Tetragonal Fe5Co2Pt2Pd from first principles

This crystal was derived from Fe5Co2Pt2Ni (P4/mmm; itself made from CoFe by substitution) by replacing Ni by Pd.

How was it computed?
PBEsol: plane-wave DFT (VASP), gave the structure
PET-OMat-S: machine-learned potential, relaxed for itself
r2SCAN: meta-GGA DFT (GPAW), at the PBEsol geometry
LDA: plane-wave DFT (Quantum ESPRESSO), at the PBEsol geometry

Computing times, on virtual CPUs of a shared Intel Xeon server
Method | k-points | One run
PBEsol (VASP) | 11×11×2 | not given
LDA (Quantum ESPRESSO) | 11×11×2 | 21 min on 8 CPUs
r2SCAN (GPAW) | 11×11×2 | not given
PET-OMat-S | n/a | under 1 s on 1 CPU
One run is the wall time to compute the 10-atom cell from scratch, at fixed geometry with those k-points, plus any analysis of its bands, orbitals and charges, which differs between methods.

The density of states is a broadened average over interpolated bands, and can be 20% or more from the value at the Fermi level itself. The spins were started parallel, and another order may lie lower.

Where are the atoms?
The crystal is tetragonal (P4/mmm). Its primitive cell in extended XYZ format, in Å:
10
Lattice="1.9043 0 1.9043 1.9043 0 -1.9043 0 17.0625 0" pbc="T T T"
Fe 0 14.075 0
Fe 0 10.37 0
Fe 0 6.693 0
Fe 0 2.988 0
Fe 0 0 0
Co 1.904 1.438 0
Co 1.904 15.625 0
Pd 1.904 8.531 0
Pt 1.904 12.224 0
Pt 1.904 4.839 0

What does the calculation predict?
Property | Method and value
Formation energy (eV/atom) | PBEsol gives −0.080, PET-OMat-S gives −0.113
Spin moment per atom (μB) | PBEsol gives 1.82, r2SCAN gives 1.97, LDA gives 1.18
Volume per atom (Å³) | PBEsol gives 12.38, PET-OMat-S gives 12.96
Bulk modulus (GPa) | PET-OMat-S gives 180
Density of states at E_F (states/eV per atom) | PBEsol gives 0.75, r2SCAN gives 0.57, LDA gives 1.56

It has no band gap in PBEsol, and the states at the Fermi level are mainly Fe d. The force field EAM has no result, as it relaxes the crystal to another structure.

What is known of its stability?
At 0 K, PET-OMat-S finds no imaginary vibration at the zone centre.